Hexagonal LiMgPt4 from first principles

The starting structure is that of MgPt2 (P-62m), with half of the Mg replaced by Li in one ordered arrangement.

We optimised the atoms and lattice with plane-wave PBEsol in GPAW, keeping the symmetry. For comparison we relaxed it with the machine-learned potential MACE-MPA-0 and PW91 (VASP).

Computing times, on virtual CPUs of a shared server
Method | k-points | One run
PBEsol (GPAW) | 9×9×8 | 2 min on 2 CPUs
PW91 (VASP) | 9×9×8 | not given
LAK (VASP) | 9×9×8 | not given
MACE-MPA-0 | n/a | under 1 s on 1 CPU
One run is the wall time to compute the 6-atom cell from scratch, at fixed geometry with those k-points, plus any analysis of its bands, orbitals and charges, which differs between methods.

The density of states is a broadened average over interpolated bands, and can be 20% or more from the value at the Fermi level itself.

The crystal is hexagonal (P-6). Its primitive cell in extended XYZ format, in Å:
6
Lattice="-2.3699 4.1049 0 -2.3699 -4.1049 0 0 0 4.527" pbc="T T T"
Li -2.37 -1.368 2.263
Mg 0 0 2.263
Pt -2.37 1.368 2.263
Pt -3.147 -0.01 0
Pt -0.805 -1.374 0
Pt -3.157 -2.72 0

At 0 K, local-orbital PBE in the program SIESTA finds no imaginary vibration at the zone centre.

Property | PBEsol | MACE-MPA-0 | PW91
Formation energy (eV/atom) | −0.493 | −0.525 | −0.556
Volume per atom (Å³) | 14.68 | 15.19 | 15.29
Bulk modulus (GPa) | n/a | 154 | n/a
Density of states at E_F (states/eV per atom) | 0.47 | n/a | 0.49
Highest phonon at Γ (cm⁻¹) | n/a | 350 | n/a

It has no band gap in PBEsol, and the states at the Fermi level are mainly Pt d.